Tetragonal BaCaW2S6 from first principles

This crystal was modelled from SrCaMo2O6 (P4/mmm; itself made from SrMoO3 by substitution) by replacing Mo by W, then replacing O by S, then replacing Sr by Ba.

VASP relaxed the cell in PBEsol, with PBE PAW potentials (S, Ca_sv, Ba_sv, W_sv), a 450 eV cutoff, Gaussian smearing of 0.1 eV. A copy was also relaxed with the machine-learned potential SevenNet-l3i5.

Computing times, on virtual CPUs of a shared server
Method | k-points | One run
PBEsol (VASP) | 7×7×3 | not given
MS2 (GPAW) | 7×7×3 | 3.4 min on 4 CPUs
SevenNet-l3i5 | n/a | under 1 s on 1 CPU
One run is the wall time to compute the 10-atom cell from scratch, at fixed geometry with those k-points, plus any analysis of its bands, orbitals and charges, which differs between methods.

A machine-learned potential finds that this structure, once disturbed, distorts and gains at least 116 meV per atom. The density of states is a broadened average over interpolated bands, and can be 20% or more from the value at the Fermi level itself. The orbitals' densities at the program's own Fermi level add up to more than the PBEsol density of states. Two such values in three are over 10% too low, and some by half. The formation energy's elemental references include the S8 molecule.

Formation energy (eV/atom): PBEsol gives −0.945, SevenNet-l3i5 gives −0.815
Volume per atom (Å³): PBEsol gives 20.90, SevenNet-l3i5 gives 22.15
Bulk modulus (GPa): SevenNet-l3i5 gives 96
Density of states at E_F (states/eV per atom): PBEsol gives 0.32

It has no band gap in PBEsol, and the states at the Fermi level are mainly W d and S p.

At 0 K, SevenNet-l3i5 finds it unstable, with imaginary vibration at the zone centre (down to 88i cm⁻¹).

data_BaCaW2S6
_symmetry_space_group_name_H-M 'P4/mmm'
_symmetry_Int_Tables_number 123
_cell_length_a 4.72
_cell_length_b 4.72
_cell_length_c 9.383
_cell_angle_alpha 90
_cell_angle_beta 90
_cell_angle_gamma 90
loop_
_atom_site_label
_atom_site_fract_x
_atom_site_fract_y
_atom_site_fract_z
S1 0 0 0
S2 0 0.5 0.2633
S3 0 0 0.5
Ca1 0.5 0.5 0.5
Ba1 0.5 0.5 0
W1 0 0 0.2403